Computed properties of Ce2Pd4CuGa3 (P-4m2)

Ce2Pd4CuGa3 was derived from La2Pd4CuGa3 (P-4m2) by replacing La by Ce.

How was it computed?
The geometry is from PBEsol (VASP, 500 eV cutoff) under symmetry constraints. Single-point runs followed with mBEEF (VASP). Values from the machine-learned potential PET-OMat-S follow a separate relaxation.

Computing times, on virtual CPUs of a shared Intel Xeon server
Method | k-points | One run
PBEsol (VASP) | 8×8×3 | 5.6 min on 12 CPUs
mBEEF (VASP) | 8×8×3 | 11 min on 6 CPUs
r2SCAN (VASP) | 8×8×3 | 4.9 min on 16 CPUs
PET-OMat-S | n/a | under 1 s on 1 CPU
One run is the wall time to compute the 10-atom cell from scratch, at fixed geometry with those k-points, plus any analysis of its bands, orbitals and charges, which differs between methods.

PBEsol: Without U the 4f levels lie too near the Fermi level. mBEEF is a meta-GGA that was fitted to molecules, solids and adsorption together. The density of states is a broadened average over interpolated bands, and can be 20% or more from the value at the Fermi level itself. The spins were started parallel, and another order may lie lower.

Where are the atoms?
data_Ce2Pd4CuGa3
_symmetry_space_group_name_H-M 'P-4m2'
_symmetry_Int_Tables_number 115
_cell_length_a 4.047
_cell_length_b 4.047
_cell_length_c 11.003
_cell_angle_alpha 90
_cell_angle_beta 90
_cell_angle_gamma 90
loop_
_atom_site_label
_atom_site_fract_x
_atom_site_fract_y
_atom_site_fract_z
Cu1 0.5 0.5 0.5
Ga1 0 0 0.5
Ga2 0.5 0 0.133
Pd1 0 0 0
Pd2 0.5 0.5 0
Pd3 0.5 0 0.3581
Ce1 0 0.5 0.2622

What does the calculation predict?
Property | PBEsol | PET-OMat-S | mBEEF
Formation energy (eV/atom) | −0.641 | −0.666 | n/a
Spin moment per atom (μB) | 0.14 | n/a | 0.23
Volume per atom (Å³) | 18.02 | 18.93 | n/a
Bulk modulus (GPa) | n/a | 93 | n/a
Density of states at E_F (states/eV per atom) | 1.61 | n/a | 0.68

It has no band gap in PBEsol, and the states at the Fermi level are mainly Ce f. In GPAW, PBEsol gives a density of states at E_F of 1.85 states/eV per atom.

What is known of its stability?
At 0 K, PET-OMat-S finds no imaginary vibration in a supercell of 40 atoms.